Relaxed structures: Ba5Sb4

Films of Ba5Sb4 with (001) faces were cut to different thicknesses. Each has the bulk's composition, and bare surfaces. The in-plane lattice was held at the bulk's, and all atoms relaxed.

Ba5Sb4 (Cmce), relaxed in HSE06:
{"group": "Cmce", "cell": {"a": 17.928, "b": 9.092, "c": 9.136}, "sites": [["Ba", "4a", 0, 0, 0], ["Ba", "16g", 0.1465, 0.1682, 0.336], ["Sb", "8d", 0.1975, 0, 0], ["Sb", "8f", 0, 0.1126, 0.6114]]}

Ba5Sb4 (Cmce), relaxed in PBEsol:
{"group": "Cmce", "cell": {"a": 17.587, "b": 8.969, "c": 9.005}, "sites": [["Ba", "4a", 0, 0, 0], ["Ba", "16g", 0.1457, 0.1697, 0.3342], ["Sb", "8d", 0.199, 0, 0], ["Sb", "8f", 0, 0.1144, 0.6129]]}

The (001) surface of Ba5Sb4 (Cmce), 4.5 Å film, relaxed in HSE06:
9
Lattice="9.0921 0 0 -4.546 8.9637 0 0 0 15.9864" pbc="T T F"
Ba 6.012 2.715 6.753
Ba 1.466 6.249 6.753
Sb 3.516 0 6.997
Ba 0 0 7.993
Sb 0 3.436 7.993
Sb 4.546 5.527 7.993
Sb 5.576 0 8.99
Ba 3.08 2.715 9.234
Ba -1.466 6.249 9.234

The (001) surface of Ba5Sb4 (Cmce), 4.5 Å film, relaxed in PBEsol:
9
Lattice="8.9688 0 0 -4.4844 8.7937 0 0 0 15.9864" pbc="T T F"
Ba 5.923 2.654 6.737
Ba 1.438 6.14 6.737
Sb 3.447 0 7.012
Ba 0 0 7.993
Sb 0 3.379 7.993
Sb 4.484 5.414 7.993
Sb 5.521 0 8.974
Ba 3.046 2.654 9.25
Ba -1.438 6.14 9.25

The (001) surface of Ba5Sb4 (Cmce), 4.5 Å film, relaxed in r2SCAN:
9
Lattice="9.1166 0 0 -4.5583 8.9669 0 0 0 15.9864" pbc="T T F"
Ba 6.027 2.715 6.743
Ba 1.469 6.251 6.743
Sb 3.518 0 7.002
Ba 0 0 7.993
Sb 0 3.444 7.993
Sb 4.558 5.523 7.993
Sb 5.599 0 8.984
Ba 3.089 2.715 9.243
Ba -1.469 6.251 9.243

The (001) surface of Ba5Sb4 (Cmce), 9.0 Å film, relaxed in HSE06:
18
Lattice="9.0921 0 0 -4.546 8.9637 0 0 0 20.4888" pbc="T T F"
Ba 5.936 2.79 6.695
Ba 1.39 6.174 6.695
Sb 3.771 0 7.053
Ba 0.188 0 7.861
Sb -0.122 3.465 7.936
Sb 4.424 5.499 7.936
Sb 5.751 0 9.123
Ba 2.969 2.569 9.455
Ba -1.577 6.395 9.455
Ba 7.515 2.569 11.033
Ba 2.969 6.395 11.033
Sb 1.205 0 11.366
Ba 4.734 0 12.628
Sb 4.424 3.465 12.553
Sb -0.122 5.499 12.553
Sb 8.317 0 13.436
Ba 1.39 2.79 13.794
Ba 5.936 6.174 13.794

The (001) surface of Ba5Sb4 (Cmce), 9.0 Å film, relaxed in PBEsol:
18
Lattice="8.9688 0 0 -4.4844 8.7937 0 0 0 20.4888" pbc="T T F"
Ba 5.859 2.721 6.723
Ba 1.374 6.073 6.723
Sb 3.691 0 7.104
Ba 0.188 0 7.861
Sb -0.114 3.41 7.971
Sb 4.37 5.384 7.971
Sb 5.678 0 9.153
Ba 2.93 2.519 9.476
Ba -1.554 6.275 9.476
Ba 7.414 2.519 11.013
Ba 2.93 6.275 11.013
Sb 1.194 0 11.336
Sb 4.37 3.41 12.518
Sb -0.114 5.384 12.518
Ba 4.673 0 12.628
Sb 8.175 0 13.385
Ba 1.374 2.721 13.766
Ba 5.859 6.073 13.766

The (001) surface of Ba5Sb4 (Cmce), 9.0 Å film, relaxed in r2SCAN:
18
Lattice="9.1166 0 0 -4.5583 8.9669 0 0 0 20.4888" pbc="T T F"
Ba 5.954 2.788 6.679
Ba 1.396 6.179 6.679
Sb 3.77 0 7.049
Ba 0.193 0 7.851
Sb -0.121 3.473 7.931
Sb 4.438 5.494 7.931
Sb 5.765 0 9.119
Ba 2.977 2.572 9.453
Ba -1.581 6.395 9.453
Ba 7.535 2.572 11.036
Ba 2.977 6.395 11.036
Sb 1.206 0 11.369
Ba 4.752 0 12.638
Sb 4.438 3.473 12.558
Sb -0.121 5.494 12.558
Sb 8.328 0 13.44
Ba 1.396 2.788 13.81
Ba 5.954 6.179 13.81

The (001) surface of Ba5Sb4 (Cmce), 13.5 Å film, relaxed in HSE06:
27
Lattice="9.0921 0 0 -4.546 8.9637 0 0 0 24.9913" pbc="T T F"
Ba 5.809 2.756 6.692
Ba 1.262 6.208 6.692
Sb 3.601 0 7.142
Ba 0.084 0 7.821
Sb -0.228 3.457 7.874
Sb 4.318 5.506 7.874
Sb 5.704 0 9.073
Ba 2.848 2.648 9.485
Ba -1.698 6.316 9.485
Ba 7.533 2.574 11.014
Ba 2.987 6.39 11.014
Sb 0.991 0 11.435
Ba 4.546 0 12.496
Sb 4.546 3.584 12.496
Sb 0 5.379 12.496
Sb 8.101 0 13.556
Ba 1.559 2.574 13.977
Ba -2.987 6.39 13.977
Ba 6.244 2.648 15.506
Ba 1.698 6.316 15.506
Sb 3.388 0 15.919
Sb 0.228 3.457 17.117
Sb 4.774 5.506 17.117
Ba 9.008 0 17.17
Sb 5.491 0 17.849
Ba 3.284 2.756 18.3
Ba -1.262 6.208 18.3

The (001) surface of Ba5Sb4 (Cmce), 13.5 Å film, relaxed in PBEsol:
27
Lattice="8.9688 0 0 -4.4844 8.7937 0 0 0 24.9913" pbc="T T F"
Ba 5.724 2.688 6.753
Ba 1.239 6.106 6.753
Sb 3.516 0 7.247
Ba 0.083 0 7.854
Sb -0.23 3.404 7.941
Sb 4.255 5.39 7.941
Sb 5.649 0 9.125
Ba 2.794 2.6 9.549
Ba -1.69 6.194 9.549
Ba 7.425 2.514 11.029
Ba 2.941 6.279 11.029
Sb 0.985 0 11.422
Ba 4.484 0 12.496
Sb 4.484 3.536 12.496
Sb 0 5.257 12.496
Sb 7.984 0 13.569
Ba 1.543 2.514 13.962
Ba -2.941 6.279 13.962
Ba 6.175 2.6 15.442
Ba 1.69 6.194 15.442
Sb 3.32 0 15.866
Ba 8.886 0 17.137
Sb 0.23 3.404 17.051
Sb 4.714 5.39 17.051
Sb 5.452 0 17.744
Ba 3.245 2.688 18.239
Ba -1.239 6.106 18.239

The (001) surface of Ba5Sb4 (Cmce), 13.5 Å film, relaxed in r2SCAN:
27
Lattice="9.1166 0 0 -4.5583 8.9669 0 0 0 24.9913" pbc="T T F"
Ba 5.823 2.756 6.667
Ba 1.264 6.211 6.667
Sb 3.598 0 7.133
Ba 0.087 0 7.805
Sb -0.232 3.466 7.862
Sb 4.326 5.501 7.862
Sb 5.714 0 9.062
Ba 2.852 2.649 9.479
Ba -1.706 6.317 9.479
Ba 7.55 2.574 11.009
Ba 2.992 6.392 11.009
Sb 0.997 0 11.427
Ba 4.558 0 12.496
Sb 4.558 3.592 12.496
Sb 0 5.375 12.496
Sb 8.119 0 13.564
Ba 1.566 2.574 13.982
Ba -2.992 6.392 13.982
Ba 6.264 2.649 15.513
Ba 1.706 6.317 15.513
Sb 3.402 0 15.93
Sb 0.232 3.466 17.13
Sb 4.79 5.501 17.13
Ba 9.029 0 17.186
Sb 5.519 0 17.858
Ba 3.294 2.756 18.325
Ba -1.264 6.211 18.325

The (001) surface of Ba5Sb4 (Cmce), 18.0 Å film, relaxed in HSE06:
36
Lattice="9.0921 0 0 -4.546 8.9637 0 0 0 29.4938" pbc="T T F"
Ba 5.873 2.758 6.659
Ba 1.327 6.206 6.659
Sb 3.669 0 7.106
Ba 0.151 0 7.791
Sb -0.166 3.456 7.842
Sb 4.38 5.508 7.842
Sb 5.769 0 9.04
Ba 2.909 2.646 9.446
Ba -1.637 6.318 9.446
Ba 7.593 2.569 10.987
Ba 3.047 6.395 10.987
Sb 1.07 0 11.418
Ba 4.597 0 12.45
Sb 4.591 3.564 12.446
Sb 0.045 5.4 12.446
Sb 8.158 0 13.504
Ba 1.587 2.633 13.976
Ba -2.959 6.331 13.976
Ba 6.133 2.633 15.518
Ba 1.587 6.331 15.518
Sb 3.612 0 15.99
Ba 0.051 0 17.044
Sb 0.045 3.564 17.048
Sb 4.592 5.4 17.048
Sb 5.616 0 18.076
Ba 3.047 2.569 18.507
Ba -1.499 6.395 18.507
Ba 7.455 2.646 20.048
Ba 2.909 6.318 20.048
Sb 1.223 0 20.454
Ba 4.697 0 21.703
Sb 4.38 3.456 21.651
Sb -0.166 5.508 21.651
Sb 8.215 0 22.388
Ba 1.327 2.758 22.834
Ba 5.873 6.206 22.834

The (001) surface of Ba5Sb4 (Cmce), 18.0 Å film, relaxed in PBEsol:
36
Lattice="8.9688 0 0 -4.4844 8.7937 0 0 0 29.4938" pbc="T T F"
Ba 5.781 2.687 6.759
Ba 1.297 6.106 6.759
Sb 3.58 0 7.266
Ba 0.148 0 7.848
Sb -0.173 3.402 7.94
Sb 4.312 5.392 7.94
Sb 5.723 0 9.13
Ba 2.847 2.607 9.551
Ba -1.637 6.187 9.551
Ba 7.495 2.508 11.037
Ba 3.011 6.286 11.037
Sb 1.063 0 11.434
Ba 4.529 0 12.474
Sb 4.546 3.523 12.479
Sb 0.062 5.271 12.479
Sb 8.04 0 13.542
Ba 1.594 2.565 14.007
Ba -2.89 6.229 14.007
Ba 6.079 2.565 15.486
Ba 1.594 6.229 15.486
Sb 3.555 0 15.951
Ba 0.044 0 17.019
Sb 0.062 3.523 17.014
Sb 4.546 5.271 17.014
Sb 5.547 0 18.06
Ba 3.011 2.508 18.457
Ba -1.474 6.286 18.457
Ba 7.332 2.607 19.943
Ba 2.847 6.187 19.943
Sb 1.239 0 20.364
Ba 4.633 0 21.646
Sb 4.312 3.402 21.554
Sb -0.173 5.392 21.554
Sb 8.064 0 22.228
Ba 1.297 2.687 22.735
Ba 5.781 6.106 22.735

The (001) surface of Ba5Sb4 (Cmce), 18.0 Å film, relaxed in r2SCAN:
36
Lattice="9.1166 0 0 -4.5583 8.9669 0 0 0 29.4938" pbc="T T F"
Ba 5.887 2.757 6.629
Ba 1.328 6.21 6.629
Sb 3.666 0 7.096
Ba 0.155 0 7.768
Sb -0.169 3.464 7.823
Sb 4.389 5.503 7.823
Sb 5.783 0 9.024
Ba 2.913 2.65 9.434
Ba -1.646 6.317 9.434
Ba 7.614 2.568 10.975
Ba 3.056 6.398 10.975
Sb 1.076 0 11.405
Ba 4.609 0 12.442
Sb 4.609 3.573 12.439
Sb 0.051 5.394 12.439
Sb 8.178 0 13.506
Ba 1.6 2.631 13.978
Ba -2.958 6.336 13.978
Ba 6.159 2.631 15.515
Ba 1.6 6.336 15.515
Sb 3.62 0 15.987
Ba 0.05 0 17.052
Sb 0.051 3.573 17.055
Sb 4.609 5.394 17.055
Sb 5.635 0 18.089
Ba 3.056 2.568 18.519
Ba -1.502 6.398 18.519
Ba 7.471 2.65 20.06
Ba 2.913 6.317 20.06
Sb 1.224 0 20.47
Ba 4.713 0 21.726
Sb 4.389 3.464 21.671
Sb -0.169 5.503 21.671
Sb 8.224 0 22.398
Ba 1.328 2.757 22.865
Ba 5.887 6.21 22.865
